Crystal record: LaY4P5 (Immm)

The starting structure is a calculated one from the Alexandria database (agm006088850).

How was it computed?
We optimised the atoms and lattice with plane-wave r2SCAN in our DFT code, keeping the symmetry. For comparison we relaxed it with PBEsol (our DFT code) and the machine-learned potential SevenNet-0.

Computing times, on virtual CPUs of a shared AMD EPYC server
Method | k-points | One run
r2SCAN (our DFT code) | 8×8×8 | 1.8 min on 1 CPU
r2SCAN (VASP) | 8×8×8 | not given
PBEsol (our DFT code) | 8×8×8 | 74 s on 1 CPU
r2SCAN-L (VASP) | 8×8×8 | not given
r2SCAN+SOC (our DFT code) | 8×8×8 | 75 s on 4 CPUs
HSE06 (VASP) | 8×8×8 | not given
SevenNet-0 | n/a | under 1 s on 1 CPU
One run is the wall time to compute the 10-atom cell from scratch, at fixed geometry with those k-points, plus any analysis of its bands, orbitals and charges, which differs between methods. HSE06 (VASP) takes its exact exchange from every second k-point along each axis.

The formation energy's elemental references include orthorhombic P. The density of states is a broadened average over interpolated bands, and can be 20% or more from the value at the Fermi level itself.

Where are the atoms?
The crystal is orthorhombic, Immm (No. 71), with a = 4.070 Å, b = 5.774 Å, c = 20.385 Å. Its sites are P 2d (0, 1/2, 0), 4j (1/2, 0, 0.1055), 4j (0, 1/2, 0.1996); Y 4i (0, 0, 0.2024), 4i (0, 0, 0.3982); La 2a (0, 0, 0).

What does the calculation predict?
Property | r2SCAN | PBEsol | SevenNet-0
Formation energy (eV/atom) | −1.857 | −1.643 | −1.617
Volume per atom (Å³) | 23.95 | 22.94 | 23.82
Bulk modulus (GPa) | n/a | 88 | 82
Density of states at E_F (states/eV per atom) | 0.06 | 0.12 | n/a
Shear modulus (GPa) | n/a | 57 | 41
Debye temperature from elasticity (K) | n/a | 405 | 347
Highest phonon at Γ (cm⁻¹) | n/a | 305 | 297

It has no band gap in r2SCAN, and the states at the Fermi level are mainly P p and Y d. It has none in HSE06 either.

What is known of its stability?
At 0 K, PBEsol finds no imaginary vibration at the zone centre.